Li2CuBi (Fm-3m)

This crystal was built from Li2CuSb (Fm-3m; itself made from Li2AuBi by substitution) by replacing Sb by Bi.

Structure relaxed by PBEsol in the program VASP. Relaxed separately: the machine-learned potential PET-MAD-S 1.6 and PBE (GPAW).

Computing times, on virtual CPUs of a shared server
Method | k-points | One run
PBEsol (VASP) | 10×10×10 | not given
PBE (GPAW) | 10×10×10 | 28 s on 2 CPUs
r2SCAN (GPAW) | 10×10×10 | 66 s on 2 CPUs
PET-MAD-S 1.6 | n/a | under 1 s on 1 CPU
One run is the wall time to compute the 4-atom cell from scratch, at fixed geometry with those k-points, plus any analysis of its bands, orbitals and charges, which differs between methods.

A machine-learned potential finds that this structure, once disturbed, distorts and gains at least 42 meV per atom. The density of states is a broadened average over interpolated bands, and can be 20% or more from the value at the Fermi level itself. The Fermi velocity is from interpolated bands, which at times puts it 10 to 20% too low.

Property | PBEsol | PET-MAD-S 1.6 | PBE
Formation energy (eV/atom) | −0.203 | −0.204 | −0.218
Volume per atom (Å³) | 16.42 | 16.76 | 17.41
Density of states at E_F (states/eV per atom) | 0.34 | n/a | 0.35
Mean Fermi velocity (10⁵ m/s) | 7.3 | n/a | 7.0

It has no band gap in PBEsol, and the states at the Fermi level are mainly Bi p and Cu d.

At 0 K, PBEsol finds almost no stiffness against one strain.

The crystal is cubic (Fm-3m). Its primitive cell in extended XYZ format, in Å:
4
Lattice="0 3.2024 3.2024 3.2024 0 3.2024 3.2024 3.2024 0" pbc="T T T"
Li 4.804 4.804 4.804
Li 1.601 1.601 1.601
Cu 3.202 3.202 3.202
Bi 0 0 0